Crystal record: TiTa2NiSi4 (Pmm2)

The starting structure is that of TiSi (Pmm2), with 1/2 of the Ti replaced by Ta and 1/4 of the Ti replaced by Ni in one ordered arrangement.

The geometry is from PBEsol (420 eV cutoff) under symmetry constraints. Values from the hybrid HSE06 and the machine-learned potential PET-OMat-S follow a separate relaxation.

Computing times, on virtual CPUs of a shared AMD EPYC server
Method | k-points | One run
PBEsol | 10×5×8 | 73 s on 1 CPU
r2SCAN | 10×5×8 | 1.9 min on 1 CPU
HSE06 | 8×4×7 | 3.1 min on 4 CPUs
PET-OMat-S | n/a | under 1 s on 1 CPU
One run is the wall time to compute the 8-atom cell from scratch, at fixed geometry with those k-points, plus any analysis of its bands, orbitals and charges, which differs between methods.

The properties listed below are for a state with no moment on Ni. HSE06 tends to make a metal's bands too wide and its moments too large, so a GGA is often nearer to measurement. The density of states is a broadened average over interpolated bands, and can be 20% or more from the value at the Fermi level itself. The k-mesh alone can make changes of about 3% in the density of states, so its trend here is hardly resolved. A review of the runs doubts the volume per atom, density of states and formation energy from r2SCAN, as this method may have relaxed the cell to another structure than the given one.

Formation energy (eV/atom): PBEsol gives −0.383, HSE06 gives −0.336, PET-OMat-S gives −0.311
Volume per atom (Å³): PBEsol gives 14.27, HSE06 gives 14.46, PET-OMat-S gives 14.79
Bulk modulus (GPa): PBEsol gives 164, HSE06 gives 163, PET-OMat-S gives 160
Density of states at E_F (states/eV per atom): PBEsol gives 0.65, HSE06 gives 0.45

It has no band gap in PBEsol, and the states at the Fermi level are mainly Ta d and Ti d. It has none in HSE06 either.

At 0 K, PBEsol finds no imaginary vibration at the zone centre, though r2SCAN in a DFT program finds it unstable, with imaginary vibration at the zone centre (down to 90i cm⁻¹).

data_TiTa2NiSi4
_symmetry_space_group_name_H-M 'Pmm2'
_symmetry_Int_Tables_number 25
_cell_length_a 3.389
_cell_length_b 7.413
_cell_length_c 4.544
_cell_angle_alpha 90
_cell_angle_beta 90
_cell_angle_gamma 90
loop_
_atom_site_label
_atom_site_fract_x
_atom_site_fract_y
_atom_site_fract_z
Si1 0 0.2289 0.5606
Si2 0.5 0.2432 0.1359
Ti1 0.5 0.5 0.5171
Ni1 0.5 0 0.4988
Ta1 0 0.5 0.003
Ta2 0 0 0.9941